Crystal record: Ti2VAu (P4/mmm)

The starting structure is a calculated one from the Alexandria database (agm001115913).

How was it computed?
The geometry is from r2SCAN (our DFT code, 500 eV cutoff) under symmetry constraints. Values from PBEsol (our DFT code) follow a separate relaxation.

Computing times, on virtual CPUs of a shared AMD EPYC server
Method | k-points | One run
r2SCAN (our DFT code) | 12×12×6 | 42 s on 1 CPU
PBEsol (our DFT code) | 12×12×6 | 21 s on 1 CPU
rSCAN (Quantum ESPRESSO) | 12×12×6 | not given
mBEEF (VASP) | 12×12×6 | not given
HSE06 (our DFT code) | 10×10×5 | 30 s on 4 CPUs
PBEsol+DMFT (w2dynamics) | 16×16×8 | not given
One run is the wall time to compute the 4-atom cell from scratch, at fixed geometry with those k-points, plus any analysis of its bands, orbitals and charges, which differs between methods. DMFT's k-points and times are for primitive cells, which can have fewer atoms, and one run covers its bands and all the iterations of its loop.

The plasma energy is the unscreened one, from the bands' slopes on the Fermi surface, which was sampled on a fine grid of its own, and not on the k-mesh. It is not the plasmon's energy, which is shifted by transitions between bands. Among metals that have been measured, Drude fits to optical data mostly come within 10% of such values for simple and noble metals. They are up to about 40% lower for transition metals and their compounds, and lower still for strongly correlated ones. The mean over directions is a root mean square. Spin-orbit coupling can matter with Au: in tests on metals with 5d elements, it lowered the plasma energy by 5% typically and 17% at most. The resistivity is only the part that phonons cause in a perfect, ordered crystal, by the Boltzmann equation with harmonic phonons and no thermal expansion. In tests, half of 74 compounds measured 1.1 to 2 times r2SCAN's value, or 1.2 to 2.1 times PBEsol's, in part from their defects. A quarter measured more, carbides often several times as much, and a few about a third less than was computed. Spin-orbit coupling is left out, and can matter with Au: in tests with Ta, W, Re, Ir and Pt, leaving it out put the resistivity 4 to 36% low. The mean over directions is the inverse of the mean conductivity, and is near a polycrystal's value.

Where are the atoms?
data_Ti2VAu
_symmetry_space_group_name_H-M 'P4/mmm'
_symmetry_Int_Tables_number 123
_cell_length_a 3.159
_cell_length_b 3.159
_cell_length_c 6.335
_cell_angle_alpha 90
_cell_angle_beta 90
_cell_angle_gamma 90
loop_
_atom_site_label
_atom_site_fract_x
_atom_site_fract_y
_atom_site_fract_z
Ti1 0 0 0.2302
V1 0.5 0.5 0
Au1 0.5 0.5 0.5

What does the calculation predict?
Method | Formation energy (eV/atom) | Volume per atom (Å³) | Resistivity from phonons at 300 K (mean over directions), in μΩ cm | Drude plasma energy (mean over directions), in eV
r2SCAN | −0.271 | 15.81 | 28.6 | 4.89
PBEsol | −0.273 | 15.41 | 26.2 | 4.90

It has no band gap in r2SCAN, and the states at the Fermi level are mainly Ti d and V d. It has none in HSE06 either. Dynamical mean-field theory (PBEsol+DMFT in w2dynamics; U = 3.7 eV and J = 0.57 eV on Ti d; U = 4.9 eV and J = 0.64 eV on V d) describes the paramagnet at 600 K. Such results depend on U and J. The paramagnet is a Fermi liquid. It has a mass enhancement of 1.3 and no large unscreened d moment.

What is known of its stability?
At 0 K, r2SCAN finds no imaginary vibration in a supercell of 128 atoms.